Crystal record: Mg2Cd3Co3O8 (Pm)

This crystal was modelled from MgZn3O4 (Pm; itself made from ZnO by substitution) by replacing 50% of the Zn by Cd in an ordered pattern, then replacing Zn by Co.

How was it computed?
Structure relaxed by PBEsol in the program Quantum ESPRESSO. Also run on that structure: local-orbital PBE+U (GPAW; U = 3.3 eV on Co 3d).

Computing times, on virtual CPUs of a shared server
Method | k-points | One run
PBEsol (Quantum ESPRESSO) | 5×9×3 | 3.7 min on 16 CPUs
PBE+U (GPAW) | 5×9×3 | not given
One run is the wall time to compute the 16-atom cell from scratch, at fixed geometry with those k-points, plus any analysis of its bands, orbitals and charges, which differs between methods.

PBEsol often misses the gap of magnetic compounds like this one. Bulk Mg2Cd3Co3O8 was computed with parallel spins. At its relaxed geometry under PBEsol, one antiparallel start ends about 15 meV per magnetic atom lower, so the moment, gap and stability given are not the ground state's.

Where are the atoms?
Monoclinic, Pm (No. 6), with a = 5.750 Å, b = 3.328 Å, c = 11.059 Å, β = 100.8°
O 1b (0.222, 1/2, 0.0787), 1a (0.425, 0, 0.3280), 1b (0.692, 1/2, 0.5538), 1a (0.876, 0, 0.7861), 1a (0.671, 0, 0.0569), 1b (0.973, 1/2, 0.3278), 1a (0.184, 0, 0.5441), 1b (0.463, 1/2, 0.8223)
Mg 1b (0.264, 1/2, 0.2617), 1b (0.506, 1/2, 0.0034)
Cd 1a (0.004, 0, 0.9922), 1a (0.750, 0, 0.2561), 1a (0.239, 0, 0.7457)
Co 1a (0.504, 0, 0.5074), 1b (0.722, 1/2, 0.7321), 1b (0.005, 1/2, 0.5033)

What does the calculation predict?
Formation energy (eV/atom): PBEsol gives −1.222
Spin moment per atom (μB): PBEsol gives 0.57, PBE+U gives 0.56
Volume per atom (Å³): PBEsol gives 12.99

It has no band gap in PBEsol, and the states at the Fermi level are mainly Co d. The machine-learned potential SevenNet-l3i5 disagrees on the volume per atom, giving 14.00 Å³.

What is known of its stability?
At 0 K, the machine-learned potential SevenNet-l3i5 finds no imaginary vibration in a supercell of 32 atoms.